Mg2PbHg4S7 (R3m)

This crystal was modelled from Mg2CdHg4Te7 (R3m; itself made from HgTe by substitution) by replacing Cd by Pb, then replacing Te by S.

HSE06: hybrid DFT (VASP), gave the structure
r2SCAN: meta-GGA DFT (VASP), relaxed for itself
PET-OMat-S: machine-learned potential, relaxed for itself

Computing times, on virtual CPUs of a shared Intel Xeon server
Method | k-points | One run
HSE06 (VASP) | 3×3×3 | 5.8 min on 16 CPUs
r2SCAN (VASP) | 7×7×7 | 5.4 min on 8 CPUs
TASK (VASP) | 7×7×7 | 5.9 min on 4 CPUs
PET-OMat-S | n/a | under 1 s on 1 CPU
One run is the wall time to compute the 14-atom cell from scratch, at fixed geometry with those k-points, plus any analysis of its bands, orbitals and charges, which differs between methods. Semilocal runs correct the energies, forces and stresses of HSE06 (VASP) for a coarse k-mesh, and a single run's time leaves them out.

A machine-learned potential finds that this structure, once disturbed, distorts and gains at least 22 meV per atom. Spin-orbit coupling is left out of the properties listed below, though the crystal holds Hg and Pb. The formation energy's elemental references include the S8 molecule. The HSE06 k-mesh is coarse, which can put its gap about 0.1 eV off.

data_Mg2PbHg4S7
_symmetry_space_group_name_H-M 'R3m'
_symmetry_Int_Tables_number 160
_cell_length_a 4.16
_cell_length_b 4.16
_cell_length_c 73.427
_cell_angle_alpha 90
_cell_angle_beta 90
_cell_angle_gamma 120
loop_
_atom_site_label
_atom_site_fract_x
_atom_site_fract_y
_atom_site_fract_z
Mg1 0 0 0.9956
Mg2 0 0 0.1459
Pb1 0 0 0.7135
S1 0 0 0.9619
S2 0 0 0.2486
S3 0 0 0.535
S4 0 0 0.8212
S5 0 0 0.1121
S6 0 0 0.3988
S7 0 0 0.672
Hg1 0 0 0.284
Hg2 0 0 0.5705
Hg3 0 0 0.8567
Hg4 0 0 0.4342

Property | HSE06 | r2SCAN | PET-OMat-S
Band gap (eV) | 1.15 | 0.54 | n/a
Formation energy (eV/atom) | −0.594 | −0.625 | −0.509
Volume per atom (Å³) | 26.21 | 26.23 | 26.94
Harmonic-mean electron mass (m_e) | n/a | 0.131 | n/a
Harmonic-mean hole mass (m_e) | n/a | 0.29 | n/a

In HSE06 the gap is direct. PBEsol in the program VASP disagrees on the band gap, giving 0.24 eV. mBJ in the program VASP has no result, as it failed a test of convergence.

At 0 K, PET-OMat-S finds a vibration that is very soft or unstable.